In2Ga2AlSbAs4 (Cm)

This crystal was derived from In2Ga2AlSb5 (Cm; itself made from GaSb by substitution) by replacing 80% of the Sb by As in an ordered pattern.

Method
The geometry is from PBE (VASP, 450 eV cutoff) under symmetry constraints. Values from the machine-learned potential MACE-MPA-0 follow a separate relaxation.

Computing times, on virtual CPUs of a shared server
Method | k-points | One run
PBE (VASP) | 6×6×6 | 2.5 min on 4 CPUs
TPSS (VASP) | 6×6×6 | 6.4 min on 4 CPUs
B3LYP (VASP) | 3×3×3 | 7.5 min on 6 CPUs
MACE-MPA-0 | n/a | under 1 s on 1 CPU
One run is the wall time to compute the 10-atom cell from scratch, at fixed geometry with those k-points, plus any analysis of its bands, orbitals and charges, which differs between methods.

Structure
The crystal is monoclinic (Cm). Its primitive cell in JSON:
{"lattice_angstrom": [[0.0, -4.2513, 0.0], [-7.053, 2.1256, -0.0188], [-1.9478, 2.1256, -9.0567]], "species": ["Al", "Ga", "Ga", "In", "In", "As", "As", "As", "As", "Sb"], "fractional": [[0.6117, 0.8153, 0.4081], [0.1963, 0.5966, 0.7961], [0.7912, 0.4035, 0.1788], [0.9999, 0.9879, 0.012], [0.3999, 0.1944, 0.6054], [0.6105, 0.0529, 0.168], [0.194, 0.8358, 0.5521], [0.7879, 0.6396, 0.9362], [0.0082, 0.2558, 0.7606], [0.4005, 0.4683, 0.3326]]}

Al has 3 As at 2.48 to 2.53 and 1 Sb at 2.68 Å.

Properties
Formation energy (eV/atom): PBE gives −0.273, MACE-MPA-0 gives −0.273
Volume per atom (Å³): PBE gives 27.14, MACE-MPA-0 gives 27.06
Bulk modulus (GPa): MACE-MPA-0 gives 55

It has no band gap in PBE.

Stability
At 0 K, MACE-MPA-0 finds no imaginary vibration in a supercell of 80 atoms. Its PBE energy of mixing from In2Ga2AlSb5 and In2Ga2AlAs5 in the Cm structure is +10 meV/atom.